Relaxed structures: CoSi2

A uniaxial stress strained CoSi2 along [111]. Positive strain is tensile. The atoms and the rest of the lattice relaxed, so that the only stress is the imposed one.

CoSi2 (Fm-3m), +3% uniaxial strain along [111], relaxed in PBE:
{"group": "R-3m", "cell": {"a": 3.756, "c": 9.562}, "sites": [["Co", "3a", 0, 0, 0], ["Si", "6c", 0, 0, 0.246]]}

CoSi2 (Fm-3m), +3% uniaxial strain along [111], other dimensions held, relaxed in PBE:
{"group": "R-3m", "cell": {"a": 3.79, "c": 9.562}, "sites": [["Co", "3a", 0, 0, 0], ["Si", "6c", 0, 0, 0.2469]]}
